Orthorhombic Ba2Zn4Si3Ge from first principles

This crystal was derived from EuZn2Si2 (I4/mmm) by replacing 25% of the Si by Ge in an ordered pattern, then replacing Eu by Ba.

How was it computed?
We optimised the atoms and lattice with plane-wave PBEsol in our DFT code, keeping the symmetry. For comparison we relaxed it with the hybrid HSE06 (our DFT code), the machine-learned potential MACE-MPA-0 and r2SCAN (our DFT code).

Computing times, on virtual CPUs of a shared AMD EPYC server
Method | k-points | One run
PBEsol (our DFT code) | 6×5×6 | 59 s on 1 CPU
r2SCAN (our DFT code) | 6×5×6 | 52 s on 1 CPU
MGGAC (VASP) | 6×5×6 | not given
HSE06 (our DFT code) | 6×5×6 | 89 s on 6 CPUs
MACE-MPA-0 | n/a | under 1 s on 1 CPU
One run is the wall time to compute the 10-atom cell from scratch, at fixed geometry with those k-points, plus any analysis of its bands, orbitals and charges, which differs between methods.

HSE06 tends to make a metal's bands too wide and its moments too large, so a GGA is often nearer to measurement. The density of states is a broadened average over interpolated bands, and can be 20% or more from the value at the Fermi level itself.

Where are the atoms?
The crystal is orthorhombic (Amm2). Its primitive cell in POSCAR format:
Ba2Zn4Si3Ge
1.0
4.4477 4.4477 0
4.4557 -4.4557 0
-2.2239 -2.2239 -5.0467
Ge Si Zn Ba
1 3 4 2
Direct
0.622 0 0.2439
0.1184 0.5 0.2367
0.8782 0.5 0.7563
0.3759 0 0.7517
0.4958 0.2545 0.5022
0.0065 0.7455 0.5022
0.0065 0.2545 0.5022
0.4958 0.7455 0.5022
0.9984 0 0.9967
0.5028 0.5 0.0056

What does the calculation predict?
Formation energy (eV/atom): PBEsol gives −0.373, HSE06 gives −0.350, MACE-MPA-0 gives −0.316, r2SCAN gives −0.373
Volume per atom (Å³): PBEsol gives 20.00, HSE06 gives 20.89, MACE-MPA-0 gives 21.49, r2SCAN gives 20.70
Bulk modulus (GPa): MACE-MPA-0 gives 56
Density of states within 0.4 eV of E_F (states/eV per atom): PBEsol gives 0.19, HSE06 gives 0.14, r2SCAN gives 0.16

It has no band gap in PBEsol. It has none in HSE06 either.

What is known of its stability?
At 0 K, MACE-MPA-0 finds no imaginary vibration in a supercell of 80 atoms.